Trigonal BaCuMnF6 from first principles

The starting structure is that of LiSrTiF6 (P-31c), with Ti replaced by Mn, Sr replaced by Ba, and Li replaced by Cu.

Method
VASP relaxed the atoms and the lattice in PBE+U, with PBE PAW potentials (F, Mn_pv, Cu, Ba_sv_GW), a 520 eV cutoff, Gaussian smearing of 0.05 eV, U = 3.9 eV on Mn d and 5×5×2 k-points along the computed cell's own vectors. r2SCAN was run once at that geometry, with no U, from the same starting spins. The spins are collinear and spin–orbit coupling is left out, so no moment has an orbital part. An atom's moment is the part within a sphere round it, so the atoms' moments needn't add up to the cell's. In a test, such moments on V to Ni lay typically 0.2 to 0.4 μB from measured ordered moments. In a test, a search of spin orders like the one below ended with antiparallel spins for three in four known antiferromagnets, and with parallel ones for seven in eight ferromagnets.

Computing times, on virtual CPUs of a shared server
Method | k-points | Work | Runs | Total CPU time
PBE+U (VASP) | 5×5×2 | 1 cell of 18 atoms, relaxed | 8 | 6.2 h
r2SCAN (VASP) | 5×5×2 | 1 cell of 18 atoms, fixed geometry | 1 | 49 min
A total includes any relaxation, mostly from another method's geometry, and further runs for band edges, spin states, other properties or references, whose cells and meshes can differ.

A machine-learned potential finds that the relaxed structure, once disturbed, distorts and gains about 17 meV per atom or more. In a metal, r2SCAN tends to overstate moments. The PBE+U formation energy is against the pure elements, each relaxed by the same method but with no U on Mn. It includes the fitted corrections of Wang et al. (2021) that the Materials Project uses: −0.462 eV for each F and −1.668 eV for each Mn. In a test on known compounds, such values lay typically 0.05 eV per atom from measured enthalpies, and over 0.18 in one case of ten. It doesn't show whether the crystal is stable against other compounds.

Structure
The crystal is trigonal (P-31c). Its 18-atom cell in JSON:
{"lattice_angstrom": [[5.5656, 0.0, 0.0], [-2.7828, 4.8199, 0.0], [0.0, 0.0, 11.0833]], "species": ["F", "F", "F", "F", "F", "F", "F", "F", "F", "F", "F", "F", "Mn", "Mn", "Cu", "Cu", "Ba", "Ba"], "fractional": [[0.623, 0.9924, 0.6461], [0.377, 0.0076, 0.3539], [0.0076, 0.6306, 0.6461], [0.623, 0.6306, 0.8539], [0.9924, 0.3694, 0.3539], [0.377, 0.3694, 0.1461], [0.3694, 0.377, 0.6461], [0.0076, 0.377, 0.8539], [0.6306, 0.623, 0.3539], [0.9924, 0.623, 0.1461], [0.3694, 0.9924, 0.8539], [0.6306, 0.0076, 0.1461], [0.6667, 0.3333, 0.75], [0.3333, 0.6667, 0.25], [0.3333, 0.6667, 0.75], [0.6667, 0.3333, 0.25], [0.0, 0.0, 0.5], [0.0, 0.0, 0.0]]}

Spin moments in μB, in the same order of atoms:
PBE+U: −0.02 −0.02 −0.02 −0.02 −0.02 −0.02 −0.02 −0.02 −0.02 −0.02 −0.02 −0.02 4.63 4.63 −0.70 −0.70 0.00 0.00
r2SCAN: 0.00 0.00 0.00 0.00 0.00 0.00 0.00 0.00 0.00 0.00 0.00 0.00 4.51 4.51 −0.69 −0.69 0.00 0.00

Results
Net spin moment of the 18-atom cell: PBE+U gives 8.00 μB, r2SCAN gives 8.00 μB
Formation energy: PBE+U gives −2.986 eV/atom
Volume: PBE+U gives 16.52 Å³ per atom

In PBE+U the state given has antiparallel spins that don't cancel, and no gap or one of under 0.1 eV. Its spins started with sizes of 5 μB on Mn and 1 μB on Cu. The crystal was first relaxed from a start with parallel spins, and two other patterns of signs were then tried at that geometry. The lower lay 23 meV per atom of Cu or Mn below the first state, so it was relaxed in its turn and is the one given. The first had parallel spins, with a net moment of 12.00 μB for this cell. An order that wasn't tried may lie lower. The relaxation kept the symmetry of the atoms and their starting spins. Any distortions of under 0.02 Å were then averaged out.